Relaxed structures: InAlPAs

In strained InAlPAs, one P atom in 7 was replaced by Si, S or Ge. All runs used one cell of 28 atoms, in which the atoms and the lattice normal to the strained plane relaxed.

InAlPAs (R3m), under +3% of biaxial strain in the (0001) plane (on the ordered crystal's own axes), relaxed in PBEsol:
{"group": "R3m", "cell": {"a": 4.195, "c": 19.735}, "sites": [["Al", "3a", 0, 0, 0.0035], ["As", "3a", 0, 0, 0.8796], ["In", "3a", 0, 0, 0.4983], ["P", "3a", 0, 0, 0.3687]]}

Si substituting for P in InAlPAs (R3m), under +3% of biaxial strain in the (0001) plane (on the ordered crystal's own axes), 1 in 7, relaxed in PBEsol:
{"group": "R3", "cell": {"a": 11.099, "c": 19.809}, "sites": [["Al", "3a", 0, 0, 0.7186], ["Al", "9b", 0.0463, 0.8087, 0.3849], ["Al", "9b", 0.1407, 0.4254, 0.7191], ["As", "3a", 0, 0, 0.5943], ["As", "9b", 0.0471, 0.8092, 0.2611], ["As", "9b", 0.141, 0.4265, 0.5941], ["In", "3a", 0, 0, 0.2106], ["In", "9b", 0.0472, 0.81, 0.8791], ["In", "9b", 0.1441, 0.4285, 0.2112], ["P", "9b", 0.0456, 0.8103, 0.75], ["P", "9b", 0.143, 0.4313, 0.0824], ["Si", "3a", 0, 0, 0.0806]]}

S substituting for P in InAlPAs (R3m), under +3% of biaxial strain in the (0001) plane (on the ordered crystal's own axes), 1 in 7, relaxed in PBEsol:
{"group": "R3", "cell": {"a": 11.099, "c": 19.736}, "sites": [["Al", "3a", 0, 0, 0.7181], ["Al", "9b", 0.0471, 0.8097, 0.3843], ["Al", "9b", 0.1366, 0.4204, 0.7178], ["As", "3a", 0, 0, 0.5943], ["As", "9b", 0.0491, 0.8084, 0.2599], ["As", "9b", 0.1443, 0.4304, 0.5945], ["In", "3a", 0, 0, 0.2169], ["In", "9b", 0.0477, 0.8097, 0.8786], ["In", "9b", 0.1416, 0.4302, 0.2123], ["P", "9b", 0.0463, 0.8089, 0.7491], ["P", "9b", 0.143, 0.4297, 0.0827], ["S", "3a", 0, 0, 0.083]]}

Ge substituting for P in InAlPAs (R3m), under +3% of biaxial strain in the (0001) plane (on the ordered crystal's own axes), 1 in 7, relaxed in PBEsol:
{"group": "R3", "cell": {"a": 11.099, "c": 19.821}, "sites": [["Al", "3a", 0, 0, 0.7185], ["Al", "9b", 0.0459, 0.8083, 0.3849], ["Al", "9b", 0.1388, 0.4229, 0.7189], ["As", "3a", 0, 0, 0.5944], ["As", "9b", 0.0472, 0.8088, 0.2611], ["As", "9b", 0.1409, 0.4263, 0.5941], ["Ge", "3a", 0, 0, 0.0796], ["In", "3a", 0, 0, 0.2117], ["In", "9b", 0.0473, 0.8102, 0.8792], ["In", "9b", 0.1441, 0.4288, 0.2111], ["P", "9b", 0.0453, 0.8104, 0.7502], ["P", "9b", 0.1431, 0.4319, 0.0824]]}
